Relaxed structures: Sc2FeCo3

The outermost plane of Sc on both faces of a (10-10) film of Sc2FeCo3 was replaced by Zr or Nb. The film has 24 atoms in its cell. They relaxed, at the in-plane lattice that an earlier step gave it.

A (10-10) film of Sc2FeCo3, about 8 Å thick (on the ordered crystal's own axes), spin-polarized, relaxed in PBEsol:
24
Lattice="4.8609 0 0 0 7.7271 0 0 0 20.0707" pbc="T T F"
Sc 0 0.346 6.478
Sc 0 3.518 6.478
Co 2.43 1.932 6.595
Co 1.175 5.795 7.351
Co 3.686 5.795 7.351
Fe 2.43 3.871 7.867
Fe 2.43 7.72 7.867
Co 1.161 1.932 8.568
Co 3.7 1.932 8.568
Sc 0 4.352 9.351
Co 2.43 5.795 9.416
Sc 0 7.239 9.351
Sc 2.43 0.488 10.72
Co 0 1.932 10.655
Sc 2.43 3.375 10.72
Co 1.27 5.795 11.502
Co 3.591 5.795 11.502
Fe 0 0.007 12.204
Fe 0 3.857 12.204
Co 1.256 1.932 12.72
Co 3.605 1.932 12.72
Co 0 5.795 13.476
Sc 2.43 4.21 13.592
Sc 2.43 7.381 13.592

A (10-10) film of Sc2FeCo3, about 8 Å thick (on the ordered crystal's own axes), spin-polarized, relaxed in r2SCAN (doubtful):
24
Lattice="4.8609 0 0 0 7.7271 0 0 0 20.0707" pbc="T T F"
Sc 0 0.297 6.297
Sc 0 3.567 6.297
Co 2.43 1.932 6.539
Co 1.21 5.795 7.172
Co 3.651 5.795 7.172
Fe 2.43 3.889 7.836
Fe 2.43 7.702 7.836
Co 1.155 1.932 8.536
Co 3.705 1.932 8.536
Sc 0 4.341 9.287
Sc 0 7.25 9.287
Co 2.43 5.795 9.397
Co 0 1.932 10.673
Sc 2.43 0.478 10.783
Sc 2.43 3.386 10.783
Co 1.275 5.795 11.535
Co 3.586 5.795 11.535
Fe 0 0.025 12.235
Fe 0 3.838 12.235
Co 1.221 1.932 12.898
Co 3.64 1.932 12.898
Co 0 5.795 13.532
Sc 2.43 4.16 13.774
Sc 2.43 7.43 13.774

A (10-10) film of Sc2FeCo3, about 8 Å thick (on the ordered crystal's own axes), with Zr for the outermost Sc, spin-polarized, relaxed in PBEsol:
24
Lattice="4.8609 0 0 0 7.7271 0 0 0 20.1165" pbc="T T F"
Co 2.43 1.932 6.54
Zr 0 0.36 6.561
Zr 0 3.504 6.561
Co 1.19 5.795 7.363
Co 3.671 5.795 7.363
Fe 2.43 0.01 7.878
Fe 2.43 3.854 7.878
Co 1.17 1.932 8.57
Co 3.691 1.932 8.57
Sc 0 4.359 9.409
Co 2.43 5.795 9.442
Sc 0 7.232 9.409
Sc 2.43 0.496 10.708
Co 0 1.932 10.675
Sc 2.43 3.368 10.708
Co 1.261 5.795 11.547
Co 3.6 5.795 11.547
Fe 0 3.873 12.238
Fe 0 7.717 12.238
Co 1.24 1.932 12.754
Co 3.621 1.932 12.754
Zr 2.43 4.223 13.555
Co 0 5.795 13.576
Zr 2.43 7.367 13.555

A (10-10) film of Sc2FeCo3, about 8 Å thick (on the ordered crystal's own axes), with Zr for the outermost Sc, spin-polarized, relaxed in r2SCAN (doubtful):
24
Lattice="4.8609 0 0 0 7.7271 0 0 0 20.1165" pbc="T T F"
Zr 0 0.32 6.363
Zr 0 3.544 6.363
Co 2.43 1.932 6.487
Co 1.22 5.795 7.167
Co 3.641 5.795 7.167
Fe 2.43 0.011 7.843
Fe 2.43 3.853 7.843
Co 1.159 1.932 8.557
Co 3.702 1.932 8.557
Sc 0 4.337 9.327
Sc 0 7.254 9.327
Co 2.43 5.795 9.386
Co 0 1.932 10.73
Sc 2.43 0.473 10.79
Sc 2.43 3.39 10.79
Co 1.272 5.795 11.56
Co 3.589 5.795 11.56
Fe 0 3.874 12.274
Fe 0 7.716 12.274
Co 1.21 1.932 12.95
Co 3.651 1.932 12.95
Co 0 5.795 13.63
Zr 2.43 4.183 13.753
Zr 2.43 7.407 13.753

A (10-10) film of Sc2FeCo3, about 8 Å thick (on the ordered crystal's own axes), with Nb for the outermost Sc, spin-polarized, relaxed in PBEsol:
24
Lattice="4.8609 0 0 0 7.7271 0 0 0 20.1165" pbc="T T F"
Co 2.43 1.932 6.591
Nb 0 0.531 6.776
Nb 0 3.333 6.776
Co 1.148 5.795 7.374
Co 3.713 5.795 7.374
Fe 2.43 3.884 7.813
Fe 2.43 7.707 7.813
Co 1.194 1.932 8.605
Co 3.666 1.932 8.605
Sc 0 4.36 9.428
Co 2.43 5.795 9.396
Sc 0 7.23 9.428
Sc 2.43 0.497 10.689
Co 0 1.932 10.721
Sc 2.43 3.367 10.689
Co 1.236 5.795 11.512
Co 3.625 5.795 11.512
Fe 0 0.02 12.303
Fe 0 3.844 12.303
Co 1.283 1.932 12.743
Co 3.578 1.932 12.743
Nb 2.43 4.394 13.34
Nb 2.43 7.197 13.34
Co 0 5.795 13.526

A (10-10) film of Sc2FeCo3, about 8 Å thick (on the ordered crystal's own axes), with Nb for the outermost Sc, spin-polarized, relaxed in r2SCAN (doubtful):
24
Lattice="4.8609 0 0 0 7.7271 0 0 0 20.1165" pbc="T T F"
Co 2.43 1.932 6.497
Nb 0 0.512 6.574
Nb 0 3.351 6.574
Co 1.208 5.795 7.125
Co 3.653 5.795 7.125
Fe 2.43 0.006 7.801
Fe 2.43 3.858 7.801
Co 1.183 1.932 8.62
Co 3.678 1.932 8.62
Sc 0 4.341 9.326
Sc 0 7.249 9.326
Co 2.43 5.795 9.351
Sc 2.43 0.478 10.79
Co 0 1.932 10.765
Sc 2.43 3.386 10.79
Co 1.248 5.795 11.497
Co 3.613 5.795 11.497
Fe 0 3.87 12.315
Fe 0 7.721 12.315
Co 1.223 1.932 12.992
Co 3.638 1.932 12.992
Nb 2.43 4.376 13.543
Nb 2.43 7.215 13.543
Co 0 5.795 13.62
